Relaxed structures from a DFT study of P on O's site in Ga2O3 (R-3c)

They can include metastable forms and reference structures, such as a clean host or a free molecule. Learned potentials proposed many of the starting structures, and made any amorphous part.

A periodic cell (Ga32O47P, charge +6, net moment 1 μB), relaxed in DD-RSH-CAM:
80
Lattice="-4.9855 -8.6352 0 -9.971 0 0 -4.9855 -2.8784 -8.9624" pbc="T T T"
Ga -9.988 -5.779 -8.959
Ga -14.966 -8.651 -8.669
Ga -9.902 -8.639 -8.642
Ga -12.479 -4.364 -8.619
Ga -7.539 -4.374 -8.627
Ga -5.035 -2.9 -8.317
O -11.685 -8.746 -7.976
O -6.809 -2.764 -7.968
O -13.995 -10.126 -7.927
O -8.97 -10.12 -7.872
O -14.179 -7.065 -7.907
O -14.202 -4.489 -7.906
O -11.682 -2.811 -7.91
O -16.69 -8.798 -7.832
O -9.206 -7.09 -7.811
O -11.497 -5.744 -7.832
O -6.499 -5.74 -7.84
O -9.221 -4.465 -7.821
Ga -12.459 -7.229 -7.065
Ga -7.436 -7.219 -7.021
Ga -10 -2.889 -7.013
Ga -12.603 -10.058 -6.599
Ga -14.901 -5.76 -6.51
Ga -17.427 -10.115 -6.439
Ga -9.967 -5.736 -6.303
O -10.892 -10.062 -5.729
O -13.205 -8.488 -5.696
O -15.663 -10.213 -5.646
O -8.235 -8.567 -5.599
O -10.976 -7.167 -5.634
O -15.921 -7.148 -5.631
O -8.229 -5.946 -5.586
O -13.229 -5.837 -5.632
O -10.693 -4.174 -5.573
O -8.408 -2.913 -5.644
O -5.648 -3.934 -5.546
Ga -14.924 -8.621 -4.925
Ga -9.952 -8.485 -4.841
Ga -7.595 -4.41 -4.77
Ga -12.446 -4.308 -4.758
P -5.565 -2.6 -4.836
Ga -12.426 -7.189 -4.244
Ga -7.412 -7.225 -4.199
Ga -9.942 -2.86 -4.224
O -4.361 -2.026 -4.067
O -6.569 -2.839 -3.652
O -11.386 -8.655 -3.389
O -6.421 -8.655 -3.412
O -14.134 -7.361 -3.429
O -9.164 -7.417 -3.38
O -11.646 -5.644 -3.397
O -6.681 -5.607 -3.353
O -8.913 -4.302 -3.353
O -9.135 -1.321 -3.41
O -3.923 -4.438 -3.291
O -11.652 -2.992 -3.333
Ga -4.923 -5.873 -2.579
Ga -9.936 -5.771 -2.579
Ga -4.789 -3.01 -2.464
Ga -7.466 -1.38 -2.531
Ga -2.179 -1.44 -2.431
Ga -14.834 -8.639 -2.164
Ga -12.376 -4.459 -1.952
Ga -9.965 -8.519 -1.911
Ga -7.526 -4.43 -1.879
O -5.69 -1.6 -1.433
O -8.206 -8.877 -1.267
O -5.699 -4.281 -1.281
O -8.47 -5.841 -1.168
O -8.112 -2.753 -1.192
O -3.296 -2.819 -1.232
O -13.192 -8.8 -1.084
O -5.665 -7.199 -1.082
O -10.731 -7.046 -1.133
O -13.46 -5.8 -1.099
O -10.677 -4.476 -1.142
O -10.802 -1.382 -1.043
Ga -7.489 -7.248 -0.398
Ga -9.897 -2.955 -0.354
Ga -12.419 -7.189 -0.287

A periodic cell (Ga32O47P, charge +5), relaxed in DD-RSH-CAM:
80
Lattice="-4.9855 -8.6352 0 -9.971 0 0 -4.9855 -2.8784 -8.9624" pbc="T T T"
Ga -14.927 -8.614 -8.693
Ga -9.924 -8.566 -8.663
Ga -7.534 -4.29 -8.675
Ga -12.443 -4.358 -8.638
Ga -4.983 -2.852 -8.611
O -13.98 -10.079 -7.89
O -8.969 -10.056 -7.902
O -11.667 -8.754 -7.898
O -16.689 -8.684 -7.929
O -14.168 -7.031 -7.885
O -6.485 -5.699 -7.907
O -14.178 -4.378 -7.857
O -11.726 -2.742 -7.863
O -6.727 -2.727 -7.933
O -9.199 -7.044 -7.798
O -11.472 -5.746 -7.794
O -9.208 -4.43 -7.8
Ga -12.434 -7.22 -7.03
Ga -7.446 -7.106 -7.033
Ga -9.991 -2.868 -7.025
Ga -12.52 -10.097 -6.555
Ga -17.36 -9.903 -6.637
Ga -14.895 -5.772 -6.545
Ga -9.962 -5.758 -6.29
O -15.741 -10.196 -5.682
O -13.189 -8.514 -5.674
O -15.925 -7.149 -5.679
O -10.73 -10.275 -5.609
O -8.238 -8.546 -5.636
O -10.938 -7.229 -5.567
O -8.202 -5.865 -5.572
O -13.222 -5.836 -5.612
O -10.757 -4.183 -5.563
O -5.755 -4.118 -5.638
O -8.444 -2.87 -5.62
P -4.877 -2.883 -5.625
Ga -14.948 -8.62 -4.957
Ga -9.906 -8.607 -4.702
Ga -7.536 -4.28 -4.687
Ga -12.375 -4.471 -4.614
Ga -12.43 -7.268 -4.213
Ga -7.448 -7.153 -4.214
Ga -9.99 -2.87 -4.221
O -6.485 -8.625 -3.454
O -14.183 -7.323 -3.446
O -9.18 -7.335 -3.361
O -8.995 -4.294 -3.355
O -3.989 -4.307 -3.357
O -11.723 -2.993 -3.379
O -9.208 -1.304 -3.445
O -4.203 -1.339 -3.376
O -11.471 -8.677 -3.344
O -11.705 -5.685 -3.319
O -6.684 -5.617 -3.346
O -6.725 -3.009 -3.304
Ga -9.942 -5.76 -2.553
Ga -4.936 -5.798 -2.591
Ga -4.977 -2.873 -2.636
Ga -7.534 -1.446 -2.564
Ga -2.463 -1.377 -2.6
Ga -14.948 -8.63 -2.252
Ga -9.95 -8.59 -1.929
Ga -12.424 -4.334 -1.89
Ga -7.503 -4.313 -1.919
O -8.206 -8.793 -1.162
O -10.704 -4.442 -1.151
O -5.681 -4.32 -1.211
O -3.361 -2.766 -1.216
O -5.858 -1.533 -1.216
O -13.324 -8.735 -1.073
O -5.68 -7.193 -1.063
O -10.705 -7.06 -1.135
O -13.473 -5.746 -1.147
O -8.452 -5.748 -1.139
O -8.21 -2.705 -1.114
O -10.847 -1.332 -1.07
Ga -12.426 -7.159 -0.398
Ga -7.505 -7.183 -0.359
Ga -9.957 -2.907 -0.359
Ga -4.98 -2.861 -0.032

A periodic cell (Ga32O47P, charge +4, net moment 1 μB), relaxed in DD-RSH-CAM:
80
Lattice="-4.9855 -8.6352 0 -9.971 0 0 -4.9855 -2.8784 -8.9624" pbc="T T T"
Ga -14.922 -8.617 -8.687
Ga -9.936 -8.542 -8.693
Ga -12.411 -4.366 -8.686
Ga -7.529 -4.294 -8.682
Ga -4.942 -2.846 -8.445
O -8.924 -9.985 -7.952
O -14.168 -4.482 -7.956
O -13.973 -10.075 -7.873
O -16.674 -8.685 -7.912
O -11.668 -8.747 -7.897
O -14.175 -7.051 -7.872
O -6.498 -5.71 -7.906
O -6.735 -2.726 -7.937
O -9.198 -7.036 -7.809
O -11.467 -5.754 -7.805
O -9.21 -4.428 -7.806
O -11.734 -2.747 -7.849
Ga -12.443 -7.217 -7.028
Ga -7.451 -7.114 -7.032
Ga -9.985 -2.864 -7.021
Ga -17.362 -9.912 -6.618
Ga -12.491 -10.089 -6.521
Ga -14.919 -5.767 -6.528
Ga -9.968 -5.757 -6.299
P -4.855 -2.873 -5.813
O -15.736 -10.195 -5.669
O -13.193 -8.509 -5.66
O -15.932 -7.16 -5.664
O -10.76 -10.247 -5.557
O -8.244 -8.55 -5.629
O -10.941 -7.228 -5.57
O -8.206 -5.867 -5.576
O -13.227 -5.838 -5.616
O -10.764 -4.179 -5.571
O -5.739 -4.171 -5.611
O -8.44 -2.872 -5.617
Ga -14.948 -8.62 -4.923
Ga -9.932 -8.645 -4.712
Ga -7.489 -4.278 -4.713
Ga -12.42 -4.429 -4.639
Ga -12.429 -7.247 -4.211
Ga -7.464 -7.158 -4.212
Ga -9.987 -2.882 -4.22
O -6.485 -8.615 -3.433
O -14.181 -7.333 -3.429
O -9.196 -7.33 -3.37
O -8.985 -4.303 -3.371
O -11.73 -2.985 -3.384
O -9.221 -1.306 -3.431
O -11.489 -8.663 -3.327
O -11.701 -5.665 -3.34
O -6.687 -5.627 -3.336
O -3.971 -4.339 -3.325
O -6.723 -3.011 -3.305
O -4.205 -1.291 -3.314
Ga -4.961 -2.88 -2.744
Ga -9.945 -5.755 -2.562
Ga -4.942 -5.814 -2.577
Ga -7.538 -1.448 -2.574
Ga -2.448 -1.371 -2.569
Ga -14.953 -8.633 -2.195
Ga -9.951 -8.591 -1.929
Ga -12.422 -4.333 -1.907
Ga -7.5 -4.324 -1.935
O -13.458 -5.739 -1.158
O -10.701 -4.438 -1.156
O -5.682 -4.33 -1.209
O -3.363 -2.762 -1.219
O -8.207 -2.725 -1.152
O -5.887 -1.513 -1.189
O -8.213 -8.776 -1.142
O -13.329 -8.738 -1.054
O -5.68 -7.172 -1.058
O -10.708 -7.056 -1.129
O -8.453 -5.752 -1.139
O -10.886 -1.355 -1.09
Ga -12.431 -7.147 -0.391
Ga -9.945 -2.901 -0.357
Ga -7.499 -7.179 -0.344
Ga -4.973 -2.857 -0.064

A periodic cell (Ga32O47P, charge +3), relaxed in DD-RSH-CAM:
80
Lattice="-4.9855 -8.6352 0 -9.971 0 0 -4.9855 -2.8784 -8.9624" pbc="T T T"
Ga -14.915 -8.62 -8.691
Ga -9.937 -8.545 -8.745
Ga -12.407 -4.363 -8.745
Ga -7.515 -4.29 -8.73
O -8.88 -9.956 -8.017
O -14.159 -4.54 -8.025
O -6.748 -2.71 -7.977
O -13.969 -10.071 -7.863
O -11.651 -8.754 -7.887
O -16.654 -8.661 -7.907
O -14.171 -7.067 -7.867
O -6.502 -5.701 -7.907
Ga -4.907 -2.852 -7.887
O -9.202 -7.045 -7.818
O -11.472 -5.744 -7.809
O -9.194 -4.424 -7.816
O -11.74 -2.75 -7.843
Ga -12.442 -7.217 -7.034
Ga -7.46 -7.105 -7.041
Ga -9.977 -2.867 -7.027
Ga -17.325 -9.886 -6.63
Ga -12.48 -10.084 -6.503
Ga -14.931 -5.794 -6.528
Ga -9.983 -5.749 -6.301
O -15.723 -10.189 -5.666
O -13.189 -8.505 -5.65
O -15.942 -7.174 -5.654
P -4.811 -2.906 -5.684
O -8.258 -8.568 -5.629
O -10.946 -7.223 -5.586
O -8.217 -5.878 -5.594
O -13.236 -5.827 -5.624
O -10.774 -4.167 -5.588
O -8.431 -2.879 -5.622
O -10.777 -10.25 -5.473
O -5.737 -4.243 -5.544
Ga -14.94 -8.621 -4.867
Ga -9.95 -8.651 -4.712
Ga -12.487 -4.36 -4.671
Ga -7.482 -4.291 -4.722
Ga -12.429 -7.219 -4.218
Ga -7.468 -7.166 -4.219
Ga -9.995 -2.887 -4.229
O -6.475 -8.599 -3.427
O -14.172 -7.353 -3.427
O -9.198 -7.319 -3.384
O -11.7 -5.639 -3.375
O -8.992 -4.304 -3.392
O -11.75 -2.988 -3.413
O -9.243 -1.311 -3.43
O -11.478 -8.642 -3.341
O -6.715 -5.621 -3.348
O -3.989 -4.37 -3.284
O -6.724 -3 -3.3
O -4.198 -1.275 -3.285
Ga -4.955 -2.88 -2.758
Ga -4.971 -5.847 -2.586
Ga -9.955 -5.749 -2.575
Ga -7.546 -1.421 -2.595
Ga -2.426 -1.369 -2.583
Ga -14.953 -8.637 -2.081
Ga -9.943 -8.589 -1.934
Ga -12.431 -4.342 -1.927
Ga -7.498 -4.322 -1.945
O -13.233 -8.774 -1.15
O -5.704 -7.074 -1.152
O -13.439 -5.746 -1.174
O -10.707 -4.437 -1.17
O -5.694 -4.322 -1.194
O -3.369 -2.771 -1.22
O -8.216 -2.743 -1.18
O -5.875 -1.506 -1.179
O -10.953 -1.423 -1.177
O -8.215 -8.754 -1.148
O -10.708 -7.054 -1.135
O -8.454 -5.749 -1.14
Ga -12.446 -7.171 -0.433
Ga -7.473 -7.175 -0.359
Ga -9.952 -2.889 -0.391
Ga -4.97 -2.856 -0.066

A periodic cell (Ga32O47P, charge +2, net moment 1 μB), relaxed in DD-RSH-CAM:
80
Lattice="-4.9855 -8.6352 0 -9.971 0 0 -4.9855 -2.8784 -8.9624" pbc="T T T"
Ga -14.953 -8.639 -8.699
Ga -9.974 -8.629 -8.655
Ga -7.485 -4.316 -8.663
Ga -12.475 -4.316 -8.634
O -13.97 -10.06 -7.867
O -16.689 -8.705 -7.887
O -14.226 -7.06 -7.904
O -9.176 -7.057 -7.87
O -6.46 -5.715 -7.855
O -9.201 -4.455 -7.893
O -6.767 -2.739 -7.85
O -8.983 -10.079 -7.787
O -11.698 -8.784 -7.817
O -11.497 -5.745 -7.791
O -11.696 -2.727 -7.83
O -14.154 -4.371 -7.706
Ga -12.484 -7.236 -7.062
Ga -9.926 -2.886 -7.081
Ga -5.094 -2.843 -7.077
Ga -7.433 -7.136 -7.022
Ga -17.352 -9.889 -6.546
Ga -9.861 -5.833 -6.51
Ga -12.445 -10.072 -6.41
Ga -14.962 -5.733 -6.445
O -15.601 -10.187 -5.659
O -13.266 -6.106 -5.653
O -10.66 -10.241 -5.581
O -13.207 -8.567 -5.577
O -8.222 -8.429 -5.624
O -15.916 -7.182 -5.619
O -10.938 -7.182 -5.592
O -8.165 -5.874 -5.63
O -10.486 -4.258 -5.639
O -5.668 -4.144 -5.555
O -8.384 -2.887 -5.616
Ga -12.119 -4.868 -5.058
P -12.789 -2.816 -4.851
Ga -14.963 -8.61 -4.77
Ga -9.943 -8.621 -4.777
Ga -7.462 -4.337 -4.77
Ga -9.827 -2.834 -4.27
Ga -12.509 -7.349 -4.155
Ga -7.492 -7.17 -4.197
Ga -5.129 -2.894 -4.004
O -11.812 -2.697 -3.554
O -6.518 -8.583 -3.356
O -9.237 -7.303 -3.369
O -11.754 -5.659 -3.391
O -6.762 -5.602 -3.355
O -9.027 -4.294 -3.362
O -11.496 -8.678 -3.336
O -14.225 -7.336 -3.339
O -6.819 -2.999 -3.303
O -9.235 -1.297 -3.344
O -4.265 -1.27 -3.317
O -4.124 -4.295 -3.167
Ga -9.995 -5.738 -2.554
Ga -5.062 -5.784 -2.496
Ga -7.532 -1.427 -2.466
Ga -2.539 -1.275 -2.415
Ga -14.976 -8.617 -1.945
Ga -10.023 -8.607 -1.936
Ga -12.599 -4.364 -1.922
Ga -7.523 -4.3 -1.912
O -10.815 -4.413 -1.229
O -13.254 -8.771 -1.096
O -8.28 -8.722 -1.099
O -5.774 -7.064 -1.101
O -10.763 -7.044 -1.131
O -13.49 -5.801 -1.079
O -8.503 -5.738 -1.124
O -5.805 -4.441 -1.053
O -8.279 -2.73 -1.075
O -3.244 -2.72 -1.137
O -10.968 -1.41 -1.106
O -5.999 -1.428 -1.097
Ga -12.481 -7.219 -0.324
Ga -7.508 -7.165 -0.287
Ga -10.021 -2.911 -0.338
Ga -5 -2.864 -0.322

A periodic cell (Ga32O47P, charge +1), relaxed in DD-RSH-CAM:
80
Lattice="-4.9855 -8.6352 0 -9.971 0 0 -4.9855 -2.8784 -8.9624" pbc="T T T"
Ga -12.528 -4.47 -8.752
Ga -10.075 -8.557 -8.725
Ga -7.511 -4.317 -8.714
Ga -14.987 -8.671 -8.633
O -9.137 -9.999 -8.111
O -11.761 -8.772 -7.852
O -9.238 -7.035 -7.854
O -6.536 -5.734 -7.864
O -14.273 -4.557 -7.941
O -9.225 -4.444 -7.856
O -6.764 -2.747 -7.886
O -14.019 -10.123 -7.831
O -16.735 -8.748 -7.775
O -14.234 -7.12 -7.822
O -11.502 -5.809 -7.839
O -11.862 -3.075 -7.589
Ga -5.029 -2.809 -7.197
Ga -12.496 -7.219 -7
Ga -7.518 -7.069 -7.03
Ga -9.88 -2.939 -6.912
Ga -12.441 -10.073 -6.43
Ga -14.942 -5.755 -6.431
Ga -9.969 -5.793 -6.422
P -12.93 -2.95 -6.282
Ga -17.137 -9.584 -6.119
O -10.684 -10.223 -5.615
O -13.15 -8.53 -5.566
O -15.919 -7.205 -5.596
O -10.926 -7.217 -5.578
O -13.209 -5.971 -5.591
O -8.217 -5.844 -5.612
O -5.713 -4.185 -5.585
O -8.386 -2.871 -5.58
O -15.478 -10.137 -5.547
O -8.283 -8.299 -5.532
O -10.558 -4.233 -5.523
Ga -7.464 -4.325 -4.79
Ga -9.984 -8.661 -4.739
Ga -14.846 -8.556 -4.699
Ga -12.345 -4.452 -4.699
Ga -12.418 -7.23 -4.19
Ga -7.495 -7.153 -4.137
Ga -9.916 -2.864 -4.116
Ga -5.107 -2.915 -4.144
O -4.188 -1.382 -3.484
O -6.515 -8.645 -3.405
O -6.717 -5.602 -3.367
O -4.006 -4.29 -3.413
O -11.457 -8.652 -3.324
O -14.159 -7.326 -3.341
O -9.238 -7.319 -3.283
O -11.691 -5.66 -3.344
O -8.976 -4.326 -3.324
O -11.663 -3.011 -3.326
O -6.766 -3 -3.335
O -9.198 -1.292 -3.302
Ga -4.974 -5.748 -2.563
Ga -2.506 -1.434 -2.554
Ga -9.971 -5.737 -2.499
Ga -7.485 -1.431 -2.515
Ga -14.981 -8.641 -1.916
Ga -10.024 -8.586 -1.889
Ga -12.475 -4.27 -1.947
Ga -7.505 -4.345 -1.949
O -5.826 -7.06 -1.222
O -13.475 -5.683 -1.202
O -13.23 -8.782 -1.096
O -8.281 -8.774 -1.149
O -8.505 -5.777 -1.106
O -10.764 -4.475 -1.103
O -5.768 -4.428 -1.13
O -8.268 -2.795 -1.141
O -3.284 -2.735 -1.139
O -10.992 -1.441 -1.137
O -5.982 -1.443 -1.111
O -10.833 -7.099 -0.996
Ga -7.512 -7.21 -0.316
Ga -12.627 -7.124 -0.317
Ga -10.021 -2.912 -0.303
Ga -4.997 -2.865 -0.281

A periodic cell (Ga32O47P, net moment 1 μB), relaxed in DD-RSH-CAM:
80
Lattice="-4.9855 -8.6352 0 -9.971 0 0 -4.9855 -2.8784 -8.9624" pbc="T T T"
Ga -14.939 -8.618 -8.685
Ga -9.989 -8.601 -8.688
Ga -12.465 -4.306 -8.658
Ga -7.494 -4.313 -8.702
O -13.977 -10.063 -7.859
O -9.019 -10.021 -7.945
O -16.681 -8.676 -7.869
O -11.724 -8.749 -7.862
O -9.216 -7.035 -7.859
O -6.493 -5.722 -7.859
O -9.207 -4.442 -7.865
O -11.645 -2.731 -7.919
O -6.771 -2.732 -7.879
O -14.206 -7.053 -7.842
O -11.491 -5.741 -7.826
O -14.211 -4.43 -7.834
Ga -5.084 -2.793 -7.107
Ga -12.469 -7.197 -7.017
Ga -7.482 -7.095 -7.019
Ga -9.948 -2.894 -7.024
Ga -17.249 -9.814 -6.5
Ga -9.954 -5.789 -6.452
Ga -12.511 -10.057 -6.43
Ga -14.951 -5.73 -6.409
O -15.581 -10.157 -5.628
O -10.808 -10.173 -5.62
O -13.222 -8.514 -5.593
O -8.232 -8.406 -5.621
O -15.929 -7.184 -5.603
O -10.943 -7.211 -5.601
O -13.216 -5.991 -5.585
O -8.237 -5.884 -5.612
O -10.6 -4.242 -5.577
O -5.825 -4.226 -5.585
P -13.277 -2.879 -5.608
O -8.452 -2.88 -5.603
Ga -9.966 -8.665 -4.798
Ga -14.938 -8.605 -4.754
Ga -7.527 -4.339 -4.777
Ga -12.267 -4.576 -4.703
Ga -12.467 -7.298 -4.186
Ga -7.484 -7.196 -4.188
Ga -9.948 -2.864 -4.181
Ga -5.086 -2.967 -4.098
O -6.505 -8.653 -3.383
O -9.219 -7.336 -3.361
O -4.24 -1.329 -3.376
O -11.478 -8.671 -3.347
O -14.199 -7.355 -3.347
O -11.697 -5.714 -3.335
O -6.74 -5.641 -3.344
O -4.032 -4.372 -3.265
O -8.992 -4.33 -3.348
O -11.642 -3.026 -3.285
O -6.771 -3.023 -3.327
O -9.209 -1.312 -3.341
Ga -9.954 -5.775 -2.519
Ga -5.003 -5.792 -2.517
Ga -2.493 -1.454 -2.548
Ga -7.494 -1.446 -2.503
Ga -9.978 -8.637 -1.951
Ga -14.969 -8.65 -1.948
Ga -12.486 -4.308 -1.915
Ga -7.491 -4.322 -1.936
O -13.231 -8.784 -1.123
O -8.241 -8.766 -1.143
O -10.734 -7.065 -1.125
O -5.767 -7.076 -1.15
O -13.44 -5.757 -1.121
O -8.469 -5.758 -1.121
O -10.731 -4.455 -1.117
O -5.764 -4.444 -1.096
O -8.242 -2.755 -1.101
O -3.261 -2.737 -1.12
O -5.97 -1.45 -1.134
O -10.958 -1.431 -1.11
Ga -12.488 -7.208 -0.328
Ga -7.491 -7.195 -0.308
Ga -9.978 -2.879 -0.293
Ga -4.998 -2.867 -0.295

A periodic cell (Ga32O47P, charge -1), relaxed in DD-RSH-CAM:
80
Lattice="-4.9855 -8.6352 0 -9.971 0 0 -4.9855 -2.8784 -8.9624" pbc="T T T"
Ga -14.947 -8.635 -8.679
Ga -9.984 -8.592 -8.691
Ga -12.467 -4.311 -8.652
Ga -7.483 -4.31 -8.698
O -9.019 -10.006 -7.982
O -11.723 -8.747 -7.873
O -9.217 -7.031 -7.854
O -6.512 -5.75 -7.878
O -14.237 -4.517 -7.938
O -9.203 -4.441 -7.862
O -11.636 -2.736 -7.935
O -6.732 -2.739 -7.871
O -13.967 -10.07 -7.85
O -16.679 -8.702 -7.833
O -14.209 -7.087 -7.848
O -11.492 -5.746 -7.822
Ga -5.015 -2.844 -7.139
Ga -12.476 -7.208 -7.019
Ga -7.484 -7.111 -7.012
Ga -9.952 -2.892 -7.023
Ga -12.484 -10.067 -6.421
Ga -17.284 -9.846 -6.446
Ga -9.95 -5.788 -6.445
Ga -14.958 -5.738 -6.431
O -15.582 -10.168 -5.62
O -10.819 -10.123 -5.604
O -13.223 -8.524 -5.595
O -8.242 -8.383 -5.607
O -15.931 -7.192 -5.602
O -10.946 -7.203 -5.603
O -13.226 -6.017 -5.601
O -8.235 -5.876 -5.611
O -5.835 -4.276 -5.603
O -10.597 -4.233 -5.586
P -13.384 -2.879 -5.598
O -8.446 -2.88 -5.603
Ga -9.973 -8.657 -4.777
Ga -14.938 -8.609 -4.762
Ga -12.298 -4.552 -4.766
Ga -7.499 -4.328 -4.786
Ga -12.471 -7.283 -4.193
Ga -7.491 -7.186 -4.187
Ga -9.953 -2.866 -4.182
Ga -5.014 -2.914 -4.061
O -6.507 -8.647 -3.386
O -14.202 -7.359 -3.352
O -9.222 -7.301 -3.359
O -11.696 -5.688 -3.372
O -8.982 -4.323 -3.357
O -11.498 -8.644 -3.329
O -6.739 -5.643 -3.332
O -11.634 -3.018 -3.269
O -6.733 -3.016 -3.336
O -9.206 -1.313 -3.343
O -4.267 -1.237 -3.267
O -4.034 -4.39 -3.224
Ga -2.496 -1.447 -2.552
Ga -9.962 -5.757 -2.526
Ga -5 -5.801 -2.513
Ga -7.485 -1.449 -2.507
Ga -14.967 -8.655 -1.953
Ga -9.973 -8.627 -1.925
Ga -12.493 -4.306 -1.938
Ga -7.48 -4.33 -1.948
O -5.764 -7.077 -1.16
O -13.236 -8.788 -1.124
O -8.231 -8.747 -1.107
O -10.736 -7.056 -1.12
O -13.424 -5.758 -1.121
O -8.468 -5.758 -1.121
O -10.734 -4.464 -1.124
O -5.763 -4.442 -1.083
O -8.232 -2.773 -1.137
O -3.265 -2.732 -1.119
O -10.967 -1.431 -1.126
O -5.981 -1.449 -1.114
Ga -12.494 -7.211 -0.308
Ga -7.48 -7.187 -0.296
Ga -9.972 -2.888 -0.318
Ga -4.995 -2.861 -0.29

A periodic cell (Ga32O47P, charge +2, atomic moments summing to 0.7 μB), relaxed in r2SCAN:
80
Lattice="-4.9855 -8.6352 0 -9.971 0 0 -4.9855 -2.8784 -8.9624" pbc="T T T"
Ga -12.507 -4.479 -8.79
Ga -10.044 -8.607 -8.703
Ga -7.529 -4.329 -8.73
Ga -14.984 -8.655 -8.645
O -9.099 -10.094 -8.017
O -9.241 -7.055 -7.867
O -6.508 -5.717 -7.867
O -14.234 -4.492 -7.89
O -9.241 -4.453 -7.863
O -6.817 -2.756 -7.893
O -14.01 -10.097 -7.843
O -11.744 -8.787 -7.848
O -16.741 -8.749 -7.808
O -14.224 -7.086 -7.835
O -11.499 -5.805 -7.846
O -11.823 -3.045 -7.646
Ga -5.115 -2.868 -7.189
Ga -7.52 -7.061 -7.054
Ga -12.478 -7.222 -7.009
Ga -9.849 -2.916 -6.941
Ga -12.442 -10.061 -6.431
Ga -14.936 -5.777 -6.428
Ga -9.974 -5.783 -6.432
P -12.831 -2.952 -6.337
Ga -17.135 -9.56 -6.128
O -10.647 -10.25 -5.645
O -15.474 -10.145 -5.569
O -13.153 -8.522 -5.571
O -8.301 -8.288 -5.562
O -15.931 -7.212 -5.61
O -10.935 -7.207 -5.586
O -13.214 -5.964 -5.582
O -8.217 -5.829 -5.63
O -5.671 -4.157 -5.624
O -8.388 -2.869 -5.585
O -10.617 -4.208 -5.54
Ga -9.985 -8.655 -4.757
Ga -7.454 -4.317 -4.797
Ga -14.854 -8.556 -4.697
Ga -12.373 -4.487 -4.672
Ga -12.422 -7.244 -4.176
Ga -7.498 -7.151 -4.145
Ga -9.92 -2.872 -4.12
Ga -5.087 -2.908 -4.132
O -4.179 -1.374 -3.494
O -6.508 -8.641 -3.412
O -6.707 -5.6 -3.389
O -3.996 -4.305 -3.418
O -11.692 -3.021 -3.375
O -6.765 -3.011 -3.354
O -11.448 -8.672 -3.347
O -14.158 -7.326 -3.325
O -9.236 -7.33 -3.303
O -11.706 -5.68 -3.311
O -8.981 -4.338 -3.343
O -9.206 -1.294 -3.311
Ga -2.497 -1.436 -2.569
Ga -9.969 -5.755 -2.505
Ga -4.984 -5.756 -2.549
Ga -7.485 -1.438 -2.541
Ga -7.506 -4.351 -1.955
Ga -14.971 -8.644 -1.911
Ga -10.011 -8.606 -1.907
Ga -12.48 -4.297 -1.926
O -8.269 -8.786 -1.165
O -5.807 -7.067 -1.186
O -13.486 -5.716 -1.152
O -8.285 -2.797 -1.151
O -3.281 -2.745 -1.151
O -13.211 -8.793 -1.099
O -8.501 -5.773 -1.113
O -10.764 -4.481 -1.107
O -5.768 -4.449 -1.144
O -5.975 -1.464 -1.137
O -10.983 -1.449 -1.141
O -10.809 -7.11 -1.012
Ga -12.586 -7.156 -0.307
Ga -7.522 -7.211 -0.326
Ga -10.024 -2.912 -0.312
Ga -5.001 -2.895 -0.302
